Relaxed structures from a DFT study of Au on Hf's site in HfZrO4 (Cmmm)

They can include metastable forms and reference structures, such as a clean host or a free molecule. Learned potentials proposed many of the starting structures, and made any amorphous part.

A periodic cell (AuHf11O48Zr12, charge -3), relaxed in HSE06:
72
Lattice="6.855 -6.8707 0 -6.855 -6.8707 0 0 0 -9.7154" pbc="T T T"
O 2.067 -6.872 -9.714
Zr 0.006 -10.349 -8.093
O -3.48 -8.975 -8.114
O 3.493 -8.975 -8.113
O 0.004 -8.187 -8.088
Zr -3.456 -6.852 -8.125
Zr 3.47 -6.852 -8.125
O 0.004 -5.571 -8.08
O -3.448 -4.742 -8.067
O 3.458 -4.742 -8.067
Zr 0.005 -3.489 -8.095
O 0.005 -12.274 -7.888
O -0.009 -1.506 -7.722
Hf 0.006 -13.66 -6.495
Hf -3.427 -10.28 -6.474
Hf 3.438 -10.281 -6.474
O -1.35 -10.208 -6.453
O 1.362 -10.207 -6.453
O -2.081 -6.871 -6.462
Hf 0.005 -6.865 -6.474
O 2.092 -6.872 -6.464
O -4.739 -6.848 -6.466
O 4.748 -6.842 -6.464
O -1.344 -3.54 -6.457
O 1.354 -3.534 -6.46
O 0.005 -12.353 -4.858
Zr 0.007 -10.269 -4.857
O -3.48 -8.956 -4.858
O 3.492 -8.955 -4.858
O 0.005 -8.186 -4.858
Zr -3.407 -6.844 -4.857
Zr 3.417 -6.844 -4.857
O 0.008 -5.546 -4.858
O -3.462 -4.742 -4.858
O 3.47 -4.741 -4.857
Zr 0.005 -3.384 -4.858
O 0.005 -1.333 -4.858
O -1.351 -10.208 -3.262
O 1.362 -10.207 -3.262
O -2.08 -6.871 -3.253
O 2.091 -6.871 -3.251
O -4.739 -6.846 -3.251
O -1.343 -3.537 -3.257
O 1.354 -3.537 -3.257
Hf 0.004 -13.66 -3.22
Hf -3.427 -10.28 -3.24
Hf 3.438 -10.28 -3.241
Hf 0.005 -6.865 -3.24
O 4.748 -6.845 -3.249
O 0.008 -1.505 -1.992
O 0.008 -12.274 -1.827
Zr 0.006 -10.349 -1.622
O -3.481 -8.975 -1.601
O 3.492 -8.975 -1.602
O 0.006 -8.188 -1.627
Zr -3.458 -6.851 -1.592
Zr 3.468 -6.852 -1.589
O 0.006 -5.571 -1.635
O -3.448 -4.742 -1.648
O 3.458 -4.742 -1.649
Zr 0.006 -3.489 -1.621
O -1.336 -10.275 0
O 1.348 -10.274 0.001
O -2.057 -6.872 -0.001
Hf 0.006 -6.912 0
O -4.613 -6.766 0
O 4.625 -6.764 0
O -1.359 -3.631 -0.001
O 1.37 -3.631 0.001
Hf -3.429 -3.46 0
Hf 3.441 -3.461 0
Au 0.004 -1.011 0.001

A periodic cell (AuHf11O48Zr12, charge -1, net moment 2 μB), relaxed in HSE06:
72
Lattice="6.855 -6.8707 0 -6.855 -6.8707 0 0 0 -9.7154" pbc="T T T"
Zr -0.008 -10.312 -8.104
O -3.433 -8.98 -8.103
O 3.423 -8.98 -8.104
O -0.008 -8.193 -8.104
Zr -3.45 -6.87 -8.112
Zr 3.441 -6.87 -8.112
O -0.008 -5.547 -8.103
O -3.434 -4.76 -8.103
O 3.422 -4.76 -8.103
Zr -0.007 -3.429 -8.103
O -0.009 -12.354 -8.009
O -0.009 -1.386 -8.012
O -1.347 -10.278 -6.478
O 1.334 -10.277 -6.479
Hf 3.42 -10.305 -6.484
O -4.759 -6.872 -6.483
O -2.098 -6.87 -6.484
Hf -0.006 -6.871 -6.484
O 2.086 -6.871 -6.485
O 4.746 -6.872 -6.481
Hf 6.849 -6.871 -6.502
O -1.347 -3.461 -6.478
O 1.333 -3.461 -6.479
Hf 3.42 -3.434 -6.484
O -0.006 -12.405 -4.867
Zr -0.007 -10.313 -4.867
O -3.448 -8.975 -4.866
O 3.435 -8.975 -4.866
O -0.007 -8.199 -4.866
Zr -3.427 -6.871 -4.867
Zr 3.414 -6.87 -4.867
O -0.006 -5.542 -4.867
O -3.449 -4.766 -4.867
O 3.435 -4.766 -4.867
Zr -0.006 -3.428 -4.866
O -0.007 -1.335 -4.866
O -1.346 -10.28 -3.255
O 1.333 -10.28 -3.255
O -4.759 -6.869 -3.251
O 4.746 -6.868 -3.25
O -1.347 -3.463 -3.254
O 1.334 -3.463 -3.255
Hf 3.421 -10.306 -3.249
O -2.099 -6.87 -3.248
Hf -0.008 -6.87 -3.249
O 2.085 -6.87 -3.248
Hf 6.847 -6.87 -3.231
Hf 3.421 -3.436 -3.249
O -0.004 -12.354 -1.721
O -0.005 -1.387 -1.724
Zr -0.006 -10.312 -1.629
O -3.435 -8.98 -1.63
O 3.421 -8.98 -1.63
O -0.006 -8.193 -1.63
Zr -3.454 -6.871 -1.621
Zr 3.437 -6.87 -1.62
O -0.005 -5.547 -1.629
O -3.436 -4.761 -1.629
O 3.42 -4.76 -1.629
Zr -0.005 -3.429 -1.628
O -1.342 -10.294 -0.009
O 1.329 -10.294 -0.008
Hf 3.421 -10.306 -0.009
O -4.726 -6.871 -0.007
O -2.096 -6.87 -0.009
Hf -0.007 -6.87 -0.009
O 2.083 -6.87 -0.008
O 4.712 -6.87 -0.01
Au 6.848 -6.871 -0.008
O -1.342 -3.447 -0.009
O 1.329 -3.447 -0.008
Hf 3.421 -3.435 -0.009

A periodic cell (AuHf11O48Zr12, charge +1), relaxed in DD-RSH-CAM:
72
Lattice="6.855 -6.8707 0 -6.855 -6.8707 0 0 0 -9.7154" pbc="T T T"
O -4.856 -6.882 -9.713
O 4.868 -6.879 -9.714
O 0.006 -12.476 -8.181
O 0.002 -1.285 -8.18
Zr 0.005 -10.295 -8.11
O -3.424 -8.986 -8.096
O 3.437 -8.985 -8.096
O 0.004 -8.208 -8.099
Zr -3.437 -6.88 -8.081
Zr 3.449 -6.881 -8.079
O 0.005 -5.553 -8.099
O -3.425 -4.775 -8.096
O 3.434 -4.775 -8.096
Zr 0.004 -3.463 -8.11
O -1.316 -10.346 -6.486
O 1.327 -10.345 -6.486
O -4.762 -6.881 -6.472
O -2.101 -6.879 -6.489
Hf 0.005 -6.881 -6.473
O 2.111 -6.88 -6.49
O 4.773 -6.879 -6.471
Hf -3.423 -3.444 -6.479
O -1.317 -3.416 -6.486
O 1.327 -3.415 -6.486
Hf 3.433 -3.446 -6.479
Hf 0.005 -0.009 -6.47
O 0.006 -12.434 -4.857
Zr 0.006 -10.32 -4.857
O -3.405 -8.987 -4.858
O 3.416 -8.987 -4.857
O 0.005 -8.208 -4.857
Zr -3.423 -6.881 -4.856
Zr 3.433 -6.88 -4.858
O 0.006 -5.553 -4.857
O -3.405 -4.773 -4.858
O 3.414 -4.774 -4.857
Zr 0.005 -3.44 -4.857
O 0.005 -1.326 -4.857
O -1.317 -10.345 -3.229
O 1.327 -10.344 -3.229
O -4.763 -6.881 -3.244
O -2.101 -6.88 -3.224
Hf 0.005 -6.881 -3.242
O 2.112 -6.88 -3.224
O 4.773 -6.88 -3.244
Hf -3.423 -3.444 -3.235
O -1.317 -3.417 -3.229
O 1.328 -3.415 -3.229
Hf 3.434 -3.445 -3.235
Hf 0.004 -0.009 -3.244
Zr 0.006 -10.293 -1.606
O -3.424 -8.985 -1.619
O 3.436 -8.985 -1.619
O 0.005 -8.207 -1.615
Zr -3.441 -6.88 -1.635
Zr 3.45 -6.881 -1.635
O 0.006 -5.553 -1.615
O -3.425 -4.775 -1.619
O 3.433 -4.775 -1.619
Zr 0.005 -3.465 -1.606
O 0.008 -12.472 -1.537
O 0.004 -1.289 -1.538
O -1.321 -10.3 0
O 1.332 -10.298 0.001
O -2.128 -6.879 0
Hf 0.006 -6.88 0.001
O 2.139 -6.88 0
O -1.322 -3.463 0
O 1.332 -3.461 0.001
Hf -3.423 -3.444 0
Hf 3.433 -3.445 0
Au 0.007 -0.01 -0.008

A periodic cell (AuHf11O48Zr12, net moment 1 μB), relaxed in DD-RSH-CAM:
72
Lattice="6.855 -6.8707 0 -6.855 -6.8707 0 0 0 -9.7154" pbc="T T T"
O -1.329 -10.293 -9.708
O 1.331 -10.294 -9.706
O 0 -1.278 -8.168
Zr 0 -10.286 -8.087
O -3.433 -8.975 -8.104
O 3.435 -8.974 -8.104
O 0 -8.176 -8.098
Zr -3.453 -6.869 -8.089
Zr 3.456 -6.867 -8.089
O 0 -5.533 -8.102
O -3.436 -4.761 -8.091
O 3.439 -4.761 -8.091
Zr 0.001 -3.436 -8.12
O -0.003 -12.325 -7.955
Hf 0.002 -13.731 -6.486
Hf -3.424 -10.293 -6.478
O -1.335 -10.263 -6.458
O 1.337 -10.264 -6.459
Hf 3.426 -10.293 -6.478
O -4.757 -6.893 -6.47
O -2.104 -6.871 -6.49
Hf 0.001 -6.872 -6.477
O 2.107 -6.871 -6.491
O 4.758 -6.895 -6.469
O -1.323 -3.406 -6.496
O 1.324 -3.407 -6.496
O 0.001 -12.418 -4.866
Zr 0 -10.314 -4.854
O 0.001 -8.195 -4.852
Zr -3.423 -6.873 -4.859
Zr 3.424 -6.872 -4.858
O 0 -5.549 -4.864
O -3.427 -4.765 -4.872
O 3.429 -4.765 -4.872
Zr 0.001 -3.43 -4.863
O 0 -1.326 -4.85
O -3.428 -8.979 -4.845
O 3.429 -8.979 -4.844
O -1.335 -3.48 -3.257
O 1.336 -3.481 -3.258
O -1.323 -10.337 -3.22
O 1.324 -10.338 -3.22
O -2.105 -6.873 -3.226
Hf 0.001 -6.872 -3.239
O 2.106 -6.874 -3.226
O 4.758 -6.851 -3.246
O -4.756 -6.849 -3.247
Hf -3.424 -3.451 -3.238
Hf 3.426 -3.451 -3.239
Hf 0 -0.014 -3.231
O 0.005 -1.418 -1.761
Zr 0.001 -10.308 -1.596
O -3.437 -8.983 -1.625
O 3.437 -8.983 -1.625
O 0.001 -8.211 -1.614
Zr -3.455 -6.877 -1.627
Zr 3.454 -6.876 -1.627
O 0.001 -5.568 -1.618
O -3.434 -4.77 -1.612
O 3.435 -4.769 -1.612
Zr 0.002 -3.458 -1.629
O 0.002 -12.466 -1.548
O -4.831 -6.871 0.001
O -2.128 -6.872 -0.001
Hf 0.001 -6.872 0
O 2.13 -6.872 0
O 4.832 -6.873 -0.001
O -1.329 -3.45 -0.01
O 1.331 -3.451 -0.009
Hf -3.427 -3.437 0
Hf 3.428 -3.437 0
Au 0.001 -0.001 0

A periodic cell (AuHf11O48Zr12, charge -1), relaxed in DD-RSH-CAM:
72
Lattice="6.855 -6.8707 0 -6.855 -6.8707 0 0 0 -9.7154" pbc="T T T"
O -1.333 -10.296 -9.706
O 1.334 -10.296 -9.706
O 0 -1.261 -8.15
Zr 0 -10.275 -8.074
O -3.44 -8.971 -8.111
O 3.442 -8.971 -8.111
O 0 -8.147 -8.096
Zr -3.461 -6.863 -8.091
Zr 3.465 -6.863 -8.092
O 0 -5.52 -8.105
O -3.451 -4.755 -8.085
O 3.453 -4.755 -8.085
Zr 0 -3.413 -8.122
O -0.002 -12.174 -7.7
Hf 0.002 -13.71 -6.484
Hf -3.419 -10.278 -6.475
Hf 3.42 -10.278 -6.475
O -4.748 -6.905 -6.468
O -2.107 -6.87 -6.49
Hf 0.001 -6.866 -6.474
O 2.109 -6.869 -6.489
O 4.749 -6.905 -6.468
O -1.328 -3.414 -6.504
O 1.329 -3.413 -6.504
O -1.353 -10.168 -6.425
O 1.355 -10.169 -6.426
Zr -3.42 -6.871 -4.858
Zr 3.422 -6.872 -4.859
O 0 -5.558 -4.872
O -3.454 -4.766 -4.885
O 3.457 -4.766 -4.885
Zr 0 -3.422 -4.867
O 0 -1.344 -4.871
O 0.001 -12.4 -4.845
Zr 0.001 -10.324 -4.85
O -3.456 -8.978 -4.831
O 3.456 -8.978 -4.831
O 0.001 -8.186 -4.844
O -1.352 -3.573 -3.289
O 1.354 -3.576 -3.291
O -1.328 -10.33 -3.212
O 1.329 -10.33 -3.212
O -2.107 -6.875 -3.226
Hf 0 -6.879 -3.241
O 2.108 -6.875 -3.227
O -4.747 -6.839 -3.249
O 4.75 -6.84 -3.247
Hf -3.418 -3.465 -3.241
Hf 3.42 -3.466 -3.241
Hf 0 -0.036 -3.233
O 0.007 -1.569 -2.015
O 0.001 -12.483 -1.566
Zr 0.001 -10.333 -1.596
O -3.452 -8.989 -1.631
O 3.452 -8.989 -1.63
O 0.001 -8.224 -1.61
Zr -3.464 -6.88 -1.625
Zr 3.462 -6.881 -1.625
O 0.002 -5.597 -1.62
O -3.441 -4.773 -1.605
O 3.442 -4.773 -1.605
Zr 0.001 -3.469 -1.642
O -4.823 -6.872 0
O -2.131 -6.872 -0.001
Hf 0 -6.872 -0.001
O 2.132 -6.872 0
O 4.825 -6.872 0
Hf -3.427 -3.437 0
O -1.333 -3.448 -0.011
O 1.335 -3.449 -0.009
Hf 3.428 -3.437 -0.001
Au 0 -0.001 0

A periodic cell (AuHf11O48Zr12, charge -2, net moment 1 μB), relaxed in DD-RSH-CAM:
72
Lattice="6.855 -6.8707 0 -6.855 -6.8707 0 0 0 -9.7154" pbc="T T T"
O -1.335 -10.295 -9.712
O 1.337 -10.295 -9.711
Zr 0 -10.291 -8.086
O -3.435 -8.98 -8.104
O 3.437 -8.98 -8.104
O 0 -8.163 -8.092
Zr -3.447 -6.866 -8.106
Zr 3.45 -6.866 -8.105
O 0 -5.538 -8.097
O -3.441 -4.754 -8.088
O 3.443 -4.754 -8.088
Zr 0.001 -3.405 -8.097
O 0 -1.377 -7.994
O -0.001 -12.19 -7.721
Hf 0.001 -13.736 -6.495
Hf -3.421 -10.289 -6.474
Hf 3.423 -10.289 -6.474
O -4.738 -6.893 -6.474
O -2.096 -6.871 -6.472
Hf 0.001 -6.865 -6.474
O 2.098 -6.871 -6.472
O 4.739 -6.893 -6.474
O -1.337 -3.462 -6.476
O 1.339 -3.462 -6.477
O -1.355 -10.179 -6.436
O 1.357 -10.181 -6.437
Zr 0.001 -10.325 -4.863
Zr -3.42 -6.872 -4.858
Zr 3.422 -6.872 -4.858
O 0 -5.555 -4.867
O -3.466 -4.765 -4.875
O 3.469 -4.765 -4.876
Zr 0.001 -3.42 -4.853
O 0 -1.348 -4.87
O 0.001 -12.396 -4.846
O -3.467 -8.979 -4.84
O 3.468 -8.979 -4.84
O 0.001 -8.189 -4.849
O -1.355 -3.563 -3.279
O 1.357 -3.565 -3.28
O -1.337 -10.282 -3.239
O 1.338 -10.282 -3.24
O -4.738 -6.851 -3.243
O -2.096 -6.873 -3.244
Hf 0.001 -6.879 -3.242
O 2.098 -6.873 -3.244
O 4.739 -6.852 -3.242
Hf -3.421 -3.455 -3.242
Hf 3.423 -3.455 -3.242
Hf 0 -0.009 -3.221
O 0.004 -1.554 -1.995
O 0.001 -12.367 -1.722
Zr 0.001 -10.339 -1.619
O -3.441 -8.99 -1.629
O 3.442 -8.99 -1.628
O 0.001 -8.206 -1.619
Zr -3.449 -6.878 -1.611
Zr 3.449 -6.878 -1.61
O 0.001 -5.581 -1.624
O -3.435 -4.765 -1.612
O 3.436 -4.765 -1.612
Zr 0.001 -3.454 -1.63
O -4.689 -6.872 0
O -2.09 -6.872 -0.001
Hf 0.001 -6.872 0
O 2.091 -6.872 0
O 4.69 -6.872 -0.001
Hf -3.427 -3.437 0
O -1.335 -3.449 -0.005
O 1.337 -3.449 -0.004
Hf 3.428 -3.437 0
Au 0.001 -0.001 0

A periodic cell (AuHf11O48Zr12, charge -3), relaxed in DD-RSH-CAM:
72
Lattice="6.855 -6.8707 0 -6.855 -6.8707 0 0 0 -9.7154" pbc="T T T"
Zr 0.005 -10.351 -8.093
O -3.457 -8.977 -8.107
O 3.469 -8.978 -8.107
O 0.005 -8.186 -8.084
Zr -3.443 -6.854 -8.122
Zr 3.455 -6.854 -8.121
O 0.005 -5.571 -8.082
O -3.433 -4.741 -8.074
O 3.443 -4.741 -8.074
Zr 0.005 -3.484 -8.092
O 0.005 -12.261 -7.85
O 0 -1.518 -7.708
Hf 0.006 -13.68 -6.493
Hf -3.426 -10.286 -6.474
Hf 3.437 -10.286 -6.473
O -1.347 -10.212 -6.451
O 1.358 -10.212 -6.451
O -4.731 -6.851 -6.472
O -2.082 -6.869 -6.454
Hf 0.005 -6.868 -6.469
O 2.093 -6.87 -6.454
O 4.741 -6.849 -6.471
O -1.34 -3.537 -6.455
O 1.35 -3.535 -6.456
O 0.005 -12.369 -4.858
Zr 0.005 -10.285 -4.857
O -3.477 -8.961 -4.858
O 3.488 -8.961 -4.858
O 0.005 -8.192 -4.858
Zr -3.415 -6.849 -4.858
Zr 3.426 -6.849 -4.858
O 0.006 -5.551 -4.858
O -3.464 -4.745 -4.857
O 3.473 -4.744 -4.858
Zr 0.005 -3.387 -4.858
O 0.005 -1.339 -4.858
O -1.347 -10.212 -3.264
O 1.358 -10.212 -3.264
O -2.082 -6.869 -3.262
O 2.093 -6.869 -3.261
O -1.34 -3.535 -3.26
O 1.35 -3.536 -3.26
Hf 0.005 -13.68 -3.222
Hf -3.426 -10.286 -3.242
Hf 3.437 -10.286 -3.242
Hf 0.005 -6.868 -3.246
O -4.731 -6.85 -3.244
O 4.741 -6.85 -3.243
O 0.008 -1.517 -2.007
O 0.007 -12.261 -1.865
Zr 0.005 -10.351 -1.622
O -3.458 -8.977 -1.608
O 3.469 -8.977 -1.608
O 0.005 -8.186 -1.631
Zr -3.445 -6.854 -1.594
Zr 3.454 -6.854 -1.593
O 0.006 -5.571 -1.633
O -3.433 -4.741 -1.641
O 3.443 -4.741 -1.641
Zr 0.006 -3.484 -1.623
O -1.335 -10.283 0
O 1.345 -10.282 0
O -2.05 -6.874 0
Hf 0.005 -6.917 0
O 2.06 -6.875 0.001
O -4.58 -6.78 0
O 4.59 -6.779 0
O -1.349 -3.57 0
O 1.36 -3.57 0.001
Hf -3.429 -3.452 0
Hf 3.439 -3.452 0
Au 0.005 -0.914 0

A periodic cell (AuHf11O48Zr12, charge -1, net moment 2 μB), relaxed in DD-RSH-CAM:
72
Lattice="6.855 -6.8707 0 -6.855 -6.8707 0 0 0 -9.7154" pbc="T T T"
Zr -0.008 -10.314 -8.103
O -3.433 -8.983 -8.103
O 3.423 -8.983 -8.103
O -0.008 -8.192 -8.103
Zr -3.45 -6.87 -8.114
Zr 3.441 -6.87 -8.113
O -0.007 -5.549 -8.103
O -3.434 -4.758 -8.103
O 3.422 -4.758 -8.103
Zr -0.007 -3.427 -8.103
O -0.008 -12.355 -8.01
O -0.009 -1.385 -8.013
O -1.343 -10.279 -6.478
O 1.329 -10.279 -6.478
Hf 3.42 -10.305 -6.484
O -4.753 -6.872 -6.483
O -2.103 -6.87 -6.484
Hf -0.006 -6.871 -6.484
O 2.09 -6.871 -6.485
O 4.74 -6.872 -6.482
Hf 6.849 -6.871 -6.506
O -1.342 -3.46 -6.478
O 1.329 -3.459 -6.478
Hf 3.42 -3.434 -6.484
O -0.006 -12.409 -4.867
Zr -0.007 -10.314 -4.867
O -3.447 -8.978 -4.866
O 3.434 -8.978 -4.866
O -0.007 -8.197 -4.866
Zr -3.428 -6.871 -4.867
Zr 3.414 -6.87 -4.867
O -0.006 -5.544 -4.867
O -3.447 -4.763 -4.867
O 3.434 -4.763 -4.867
Zr -0.006 -3.426 -4.866
O -0.007 -1.331 -4.866
O -1.342 -10.282 -3.255
O 1.329 -10.281 -3.255
O -4.753 -6.869 -3.251
O -1.342 -3.462 -3.255
O 1.329 -3.461 -3.255
Hf 3.421 -10.306 -3.249
O -2.104 -6.87 -3.248
Hf -0.007 -6.87 -3.249
O 2.09 -6.87 -3.248
O 4.74 -6.869 -3.249
Hf 6.847 -6.87 -3.227
Hf 3.421 -3.435 -3.25
O -0.004 -12.356 -1.72
O -0.005 -1.385 -1.723
Zr -0.006 -10.314 -1.629
O -3.435 -8.983 -1.63
O 3.421 -8.983 -1.63
O -0.006 -8.192 -1.63
Zr -3.453 -6.871 -1.62
Zr 3.437 -6.87 -1.619
O -0.006 -5.549 -1.63
O -3.435 -4.758 -1.629
O 3.42 -4.758 -1.63
Zr -0.006 -3.427 -1.629
O -1.337 -10.292 -0.009
O 1.324 -10.292 -0.008
Hf 3.421 -10.306 -0.009
O -4.717 -6.871 -0.008
O -2.099 -6.87 -0.009
Hf -0.007 -6.87 -0.009
O 2.086 -6.87 -0.008
O 4.704 -6.87 -0.01
Au 6.848 -6.871 -0.008
O -1.337 -3.449 -0.009
O 1.324 -3.448 -0.008
Hf 3.421 -3.435 -0.009

A periodic cell (AuHf11O48Zr12, charge -2, atomic moments summing to 1 μB), relaxed in r2SCAN:
72
Lattice="6.855 -6.8707 0 -6.855 -6.8707 0 0 0 -9.7154" pbc="T T T"
O -4.715 -6.872 -9.714
O 1.349 -3.452 -9.714
Zr -0.001 -10.332 -8.09
O -3.444 -8.997 -8.085
O 3.444 -8.997 -8.085
O -0.001 -8.201 -8.096
Zr -3.452 -6.88 -8.103
Zr 3.454 -6.88 -8.103
O -0.001 -5.587 -8.091
O -3.439 -4.762 -8.106
O 3.438 -4.762 -8.106
Zr -0.002 -3.457 -8.089
O -0.002 -12.368 -7.987
O -0.005 -1.552 -7.698
O -1.355 -10.277 -6.471
O 1.353 -10.277 -6.471
O -2.082 -6.873 -6.474
Hf 0 -6.879 -6.472
O 2.081 -6.873 -6.475
O -4.757 -6.844 -6.47
O 4.756 -6.843 -6.469
Hf -3.423 -3.459 -6.472
Hf 3.421 -3.458 -6.473
Hf 0 -0.005 -6.488
O -1.374 -3.583 -6.439
O 1.372 -3.58 -6.44
O -0.001 -12.401 -4.868
O -3.474 -8.983 -4.879
O 3.474 -8.983 -4.879
O -0.001 -8.185 -4.866
Zr -3.421 -6.872 -4.857
Zr 3.419 -6.872 -4.857
Zr -0.001 -3.418 -4.869
Zr -0.001 -10.326 -4.845
O 0 -5.559 -4.849
O -3.476 -4.761 -4.836
O 3.473 -4.761 -4.836
O 0 -1.343 -4.847
O -1.374 -10.163 -3.275
O 1.373 -10.161 -3.275
Hf -3.423 -10.285 -3.242
Hf 3.421 -10.285 -3.242
O -4.758 -6.9 -3.245
O -2.082 -6.871 -3.24
Hf -0.001 -6.865 -3.243
O 2.08 -6.871 -3.241
O 4.756 -6.9 -3.245
Hf 6.853 -6.87 -3.226
O -1.355 -3.467 -3.244
O 1.353 -3.467 -3.244
O 0.002 -12.193 -2.018
O 0 -1.376 -1.727
Zr 0 -10.287 -1.626
O -3.439 -8.982 -1.609
O 3.437 -8.982 -1.609
O -0.001 -8.157 -1.624
Zr -3.455 -6.864 -1.612
Zr 3.451 -6.864 -1.612
O 0 -5.543 -1.619
O -3.445 -4.748 -1.63
O 3.443 -4.748 -1.63
Zr 0 -3.412 -1.625
O -1.351 -10.292 -0.001
O 1.349 -10.291 0
O -2.078 -6.872 0
Hf -0.001 -6.872 0
O 2.077 -6.872 0.001
O 4.714 -6.872 -0.001
O -1.351 -3.453 0.001
Hf -3.428 -3.436 0
Hf 3.427 -3.436 0
Au -0.001 -0.002 0
